TaRuP2 (Pmm2)

TaRuP2 was derived from TaNbN2 (Pmm2; itself made from NbN by substitution) by replacing N by P, then replacing Nb by Ru.

Structure relaxed by PBEsol in the program Quantum ESPRESSO. Relaxed separately: the machine-learned potential PET-MAD-S 1.6, r2SCAN+rVV10 (VASP) and PBE (VASP).

Computing times, on virtual CPUs of a shared server
Method | k-points | One run
PBEsol (Quantum ESPRESSO) | 11×11×6 | 2.2 min on 4 CPUs
PBE (VASP) | 11×11×6 | not given
r2SCAN+rVV10 (VASP) | 11×11×6 | not given
PET-MAD-S 1.6 | n/a | under 1 s on 1 CPU
One run is the wall time to compute the 4-atom cell from scratch, at fixed geometry with those k-points, plus any analysis of its bands, orbitals and charges, which differs between methods.

A machine-learned potential finds that this structure, once disturbed, distorts and gains at least 10 meV per atom. The density of states is a broadened average over interpolated bands, and can be 20% or more from the value at the Fermi level itself. The formation energy's elemental references include orthorhombic P. The Fermi velocity is from interpolated bands, which at times puts it 10 to 20% too low.

{"space_group": "Pmm2 (No. 25)", "abc_angstrom": [3.151, 3.351, 5.373], "angles": [90, 90, 90], "sites": [["P", "1c", 0.5, 0, 0.152], ["P", "1a", 0, 0, 0.6832], ["Ru", "1d", 0.5, 0.5, 0.8293], ["Ta", "1b", 0, 0.5, 0.3356]]}

At 0 K, PET-MAD-S 1.6 finds it unstable, with imaginary vibration in a supercell of 32 atoms (down to 100i cm⁻¹).

Property | PBEsol | PET-MAD-S 1.6 | r2SCAN+rVV10 | PBE
Formation energy (eV/atom) | −0.690 | −0.629 | −0.659 | −0.607
Volume per atom (Å³) | 14.18 | 14.59 | 14.47 | 14.66
Bulk modulus (GPa) | n/a | 201 | n/a | n/a
Density of states at E_F (states/eV per atom) | 0.47 | n/a | 0.47 | 0.50
Mean Fermi velocity (10⁵ m/s) | 4.2 | n/a | 4.1 | 3.9

It has no band gap in PBEsol, and the states at the Fermi level are mainly Ru d and Ta d.